Relaxed structures: TiWCu

In TiWCu, every W atom was replaced by Nb, Mo or Ta. Each began in the structure of TiWCu, and the atoms and the lattice relaxed within its symmetry.

TiWCu (P4/nmm), relaxed in optPBE-vdW (VASP):
{"group": "P4/nmm", "origin": 2, "cell": {"a": 3.175, "c": 8.907}, "sites": [["Cu", "2c", 0.25, 0.25, 0.0728], ["Ti", "2c", 0.25, 0.25, 0.7674], ["W", "2c", 0.25, 0.25, 0.4129]]}

TiWCu (P4/nmm), relaxed in vdW-DF2 (SIESTA):
{"group": "P4/nmm", "origin": 2, "cell": {"a": 3.222, "c": 9.091}, "sites": [["Cu", "2c", 0.25, 0.25, 0.0735], ["Ti", "2c", 0.25, 0.25, 0.766], ["W", "2c", 0.25, 0.25, 0.4134]]}

TiNbCu (P4/nmm), relaxed in optPBE-vdW (VASP):
{"group": "P4/nmm", "origin": 2, "cell": {"a": 3.241, "c": 9.027}, "sites": [["Cu", "2c", 0.25, 0.25, 0.0711], ["Nb", "2c", 0.25, 0.25, 0.4106], ["Ti", "2c", 0.25, 0.25, 0.7715]]}

TiNbCu (P4/nmm), relaxed in vdW-DF2 (SIESTA):
{"group": "P4/nmm", "origin": 2, "cell": {"a": 3.297, "c": 9.208}, "sites": [["Cu", "2c", 0.25, 0.25, 0.0719], ["Nb", "2c", 0.25, 0.25, 0.4097], ["Ti", "2c", 0.25, 0.25, 0.7708]]}

TiMoCu (P4/nmm), relaxed in optPBE-vdW (VASP):
{"group": "P4/nmm", "origin": 2, "cell": {"a": 3.167, "c": 8.888}, "sites": [["Cu", "2c", 0.25, 0.25, 0.0727], ["Mo", "2c", 0.25, 0.25, 0.4136], ["Ti", "2c", 0.25, 0.25, 0.7662]]}

TiMoCu (P4/nmm), relaxed in vdW-DF2 (SIESTA):
{"group": "P4/nmm", "origin": 2, "cell": {"a": 3.217, "c": 9.084}, "sites": [["Cu", "2c", 0.25, 0.25, 0.0731], ["Mo", "2c", 0.25, 0.25, 0.4137], ["Ti", "2c", 0.25, 0.25, 0.7651]]}

TiTaCu (P4/nmm), relaxed in optPBE-vdW (VASP):
{"group": "P4/nmm", "origin": 2, "cell": {"a": 3.237, "c": 9.09}, "sites": [["Cu", "2c", 0.25, 0.25, 0.0712], ["Ta", "2c", 0.25, 0.25, 0.4086], ["Ti", "2c", 0.25, 0.25, 0.7732]]}

TiTaCu (P4/nmm), relaxed in vdW-DF2 (SIESTA):
{"group": "P4/nmm", "origin": 2, "cell": {"a": 3.287, "c": 9.24}, "sites": [["Cu", "2c", 0.25, 0.25, 0.0723], ["Ta", "2c", 0.25, 0.25, 0.4093], ["Ti", "2c", 0.25, 0.25, 0.771]]}

TiTaCu (P4/nmm), held on the lattice of TiWCu, relaxed in r2SCAN (our DFT code):
{"group": "P4/nmm", "origin": 2, "cell": {"a": 3.145, "c": 8.841}, "sites": [["Cu", "2c", 0.25, 0.25, 0.0695], ["Ta", "2c", 0.25, 0.25, 0.4075], ["Ti", "2c", 0.25, 0.25, 0.7767]]}

TiTaCu (P4/nmm), held on the lattice of TiWCu, relaxed in PBEsol (our DFT code):
{"group": "P4/nmm", "origin": 2, "cell": {"a": 3.13, "c": 8.767}, "sites": [["Cu", "2c", 0.25, 0.25, 0.0695], ["Ta", "2c", 0.25, 0.25, 0.4073], ["Ti", "2c", 0.25, 0.25, 0.7759]]}

TiTaCu (P4/nmm), held on the lattice of TiWCu, relaxed in optPBE-vdW (VASP):
{"group": "P4/nmm", "origin": 2, "cell": {"a": 3.175, "c": 8.908}, "sites": [["Cu", "2c", 0.25, 0.25, 0.0704], ["Ta", "2c", 0.25, 0.25, 0.4074], ["Ti", "2c", 0.25, 0.25, 0.7748]]}

TiTaCu (P4/nmm), held on the lattice of TiWCu, relaxed in vdW-DF2 (SIESTA):
{"group": "P4/nmm", "origin": 2, "cell": {"a": 3.222, "c": 9.091}, "sites": [["Cu", "2c", 0.25, 0.25, 0.0713], ["Ta", "2c", 0.25, 0.25, 0.4079], ["Ti", "2c", 0.25, 0.25, 0.7734]]}
